Relaxed structures: InGaAs2

In InGaAs2, one Ga atom in 8 was replaced by Ti or Zn. All runs used one cell of 32 atoms, in which the atoms and the lattice relaxed.

Ti substituting for Ga in InGaAs2 (P-4m2), 1 in 8, spin-polarized, relaxed in PBEsol (GPAW):
{"group": "I-42m", "cell": {"a": 11.796, "c": 11.756}, "sites": [["As", "8i", 0.1232, 0.1232, 0.1178], ["As", "8i", 0.127, 0.127, 0.6129], ["As", "16j", 0.1247, 0.3746, 0.8843], ["Ga", "2a", 0, 0, 0], ["Ga", "4c", 0, 0.5, 0], ["Ga", "8i", 0.2469, 0.2469, 0.0011], ["In", "16j", 0.0006, 0.2503, 0.749], ["Ti", "2b", 0, 0, 0.5]]}
